Nd3NiGaSe7 (P63)

The starting structure is Materials Project mp-1190815.

VASP relaxed the atoms and the lattice in PBE, with PBE PAW potentials (Ni_pv, Ga_d, Se, Nd_3), a 520 eV cutoff, Gaussian smearing of 0.05 eV and 3×3×4 k-points along the computed cell's own vectors. The spins are collinear and spin–orbit coupling is left out, so no moment has an orbital part. An atom's moment is the part within a sphere round it, so the atoms' moments needn't add up to the cell's. In a test, such moments on V to Ni lay typically 0.2 to 0.4 μB from measured ordered moments. In a test, a search of spin orders like the one below ended with antiparallel spins for three in four known antiferromagnets, and with parallel ones for seven in eight ferromagnets.

Computing times, on virtual CPUs of a shared Intel Xeon server
Method | k-points | Work | Runs | Total CPU time
PBE (VASP) | 3×3×4 | 1 cell of 24 atoms, relaxed | 7 | 4.3 h
A total includes any relaxation, mostly from another method's geometry, and further runs for band edges, spin states, other properties or references, whose cells and meshes can differ.

The 4f electrons of Nd are frozen in the core, as in Nd³⁺, so no computed moment includes theirs. By Hund's rules the free ion has 3.27 μB, from spin and orbit together, and a crystal's field can lower that. The PBE formation energy is against the pure elements, each relaxed by the same method. It includes the fitted corrections of Wang et al. (2021) that the Materials Project uses: −0.472 eV for each Se. In a test on known compounds, such values lay typically 0.05 eV per atom from measured enthalpies, and over 0.18 in one case of ten. It doesn't show whether the crystal is stable against other compounds.

Property | Method and value
Net spin moment of the 24-atom cell, without the 4f electrons of Nd | PBE gives 0.00 μB
Formation energy | PBE gives −1.601 eV/atom
Volume | PBE gives 24.96 Å³ per atom

In PBE the state given has antiparallel spins that cancel, and a gap at the computed k-points. Its spins started with sizes of 3 μB on Ni. The crystal was first relaxed from a start with parallel spins, and one other pattern of signs was then tried at that geometry. That lay 30 meV per atom of Ni below the first state, so it was relaxed in its turn and is the one given. The first had parallel spins, with a net moment of 4.00 μB for this cell. An order that wasn't tried may lie lower. The relaxation kept the symmetry of the atoms and their starting spins. Any distortions of under 0.02 Å were then averaged out.

The crystal is hexagonal (P63). Its 24-atom cell in POSCAR format:
Nd3NiGaSe7
1.0
10.2512 0 0
-5.1256 8.8778 0
0 0 6.5831
Ni Ga Se Nd
2 2 14 6
Direct
0 0 0.3949
0 0 0.8949
0.6667 0.3333 0.3079
0.3333 0.6667 0.8079
0.5233 0.0835 0.4533
0.5602 0.4767 0.4533
0.9165 0.4398 0.4533
0.4767 0.9165 0.9533
0.4398 0.5233 0.9533
0.0835 0.5602 0.9533
0.6667 0.3333 0.9413
0.3333 0.6667 0.4413
0.1275 0.8989 0.636
0.7714 0.8725 0.636
0.1011 0.2286 0.636
0.8725 0.1011 0.136
0.2286 0.1275 0.136
0.8989 0.7714 0.136
0.3748 0.2122 0.7262
0.8374 0.6252 0.7262
0.7878 0.1626 0.7262
0.6252 0.7878 0.2262
0.1626 0.3748 0.2262
0.2122 0.8374 0.2262

Spin moments in μB, without the 4f electrons of Nd, in the same order of atoms:
PBE: 1.10 −1.10 0.00 0.00 −0.01 −0.01 −0.01 0.01 0.01 0.01 0.00 0.00 0.03 0.03 0.03 −0.03 −0.03 −0.03 0.01 0.01 0.01 −0.01 −0.01 −0.01

The measured lattice constant a is 10.2117 Å (Rudyk, 2014), while PBE gives 10.251 Å. The measured lattice constant c is 6.4066 Å (Rudyk, 2014), while PBE gives 6.583 Å.